SrCo2Ge2O7 (Pmn21)

The starting structure is that of BaBe2Si2O7 (Pmn21), with Be replaced by Co, Ba replaced by Sr, and Si replaced by Ge.

VASP relaxed the atoms and the lattice in PBE+U, with PBE PAW potentials (O, Co, Ge_d, Sr_sv), a 520 eV cutoff, Gaussian smearing of 0.05 eV, U = 3.32 eV on Co d and 2×5×5 k-points along the computed cell's own vectors. r2SCAN was run once at that geometry, with no U, from the same starting spins. The spins are collinear and spin–orbit coupling is left out, so no moment has an orbital part. An atom's moment is the part within a sphere round it, so the atoms' moments needn't add up to the cell's. In a test, such moments on V to Ni lay typically 0.2 to 0.4 μB from measured ordered moments. In a test, a search of spin orders like the one below ended with antiparallel spins for three in four known antiferromagnets, and with parallel ones for seven in eight ferromagnets.

Computing times, on virtual CPUs of a shared Intel Xeon server
Method | k-points | Work | Runs | Total CPU time
PBE+U (VASP) | 2×5×5 | 1 cell of 24 atoms, relaxed | 10 | 8.2 h
r2SCAN (VASP) | 2×5×5 | 1 cell of 24 atoms, fixed geometry | 1 | 1.9 h
A total includes any relaxation, mostly from another method's geometry, and further runs for band edges, spin states, other properties or references, whose cells and meshes can differ.

The PBE+U formation energy is against the pure elements, each relaxed by the same method but with no U on Co. It includes the fitted corrections of Wang et al. (2021) that the Materials Project uses: −0.687 eV for each O and −1.638 eV for each Co. In a test on known compounds, such values lay typically 0.05 eV per atom from measured enthalpies, and over 0.18 in one case of ten. It doesn't show whether the crystal is stable against other compounds.

The crystal is orthorhombic (Pmn21). Its 24-atom cell in JSON:
{"lattice_angstrom": [[13.4544, 0.0, 0.0], [0.0, 5.156, 0.0], [0.0, 0.0, 5.0728]], "species": ["O", "O", "O", "O", "O", "O", "O", "O", "O", "O", "O", "O", "O", "O", "Co", "Co", "Co", "Co", "Ge", "Ge", "Ge", "Ge", "Sr", "Sr"], "fractional": [[0.0, 0.8052, 0.3997], [0.5, 0.1948, 0.8997], [0.616, 0.2551, 0.3701], [0.884, 0.7449, 0.8701], [0.384, 0.2551, 0.3701], [0.116, 0.7449, 0.8701], [0.6175, 0.6581, 0.9411], [0.8825, 0.3419, 0.4411], [0.1175, 0.3419, 0.4411], [0.3825, 0.6581, 0.9411], [0.7814, 0.832, 0.3839], [0.7186, 0.168, 0.8839], [0.2814, 0.168, 0.8839], [0.2186, 0.832, 0.3839], [0.2491, 0.1903, 0.5049], [0.2509, 0.8097, 0.0049], [0.7509, 0.1903, 0.5049], [0.7491, 0.8097, 0.0049], [0.3847, 0.3273, 0.0305], [0.1153, 0.6727, 0.5305], [0.8847, 0.6727, 0.5305], [0.6153, 0.3273, 0.0305], [0.0, 0.1542, 0.0697], [0.5, 0.8458, 0.5697]]}

Spin moments in μB, in the same order of atoms:
PBE+U: 0.00 0.00 −0.04 0.04 0.04 −0.04 0.04 −0.04 0.04 −0.04 0.00 0.00 0.00 0.00 2.68 −2.68 −2.68 2.68 0.00 0.00 0.00 0.00 0.00 0.00
r2SCAN: 0.00 0.00 −0.06 0.06 0.06 −0.06 0.06 −0.06 0.06 −0.06 0.00 0.00 0.00 0.00 2.62 −2.62 −2.62 2.62 0.00 0.00 0.00 0.00 0.00 0.00

Property | Method and value
Net spin moment of the 24-atom cell | PBE+U gives 0.00 μB, r2SCAN gives 0.00 μB
Formation energy | PBE+U gives −2.073 eV/atom
Volume | PBE+U gives 14.66 Å³ per atom

In PBE+U the state given has antiparallel spins that cancel, and a gap at the computed k-points. Its spins started with sizes of 4 μB on Co. The crystal was first relaxed from a start with parallel spins, and two other patterns of signs were then tried at that geometry. The lower lay 7 meV per atom of Co below the first state, so it was relaxed in its turn and is the one given. The first had parallel spins, with a net moment of 12.00 μB for this cell. So small a difference leaves the true order open. The relaxation kept the symmetry of the atoms and their starting spins. Any distortions of under 0.02 Å were then averaged out.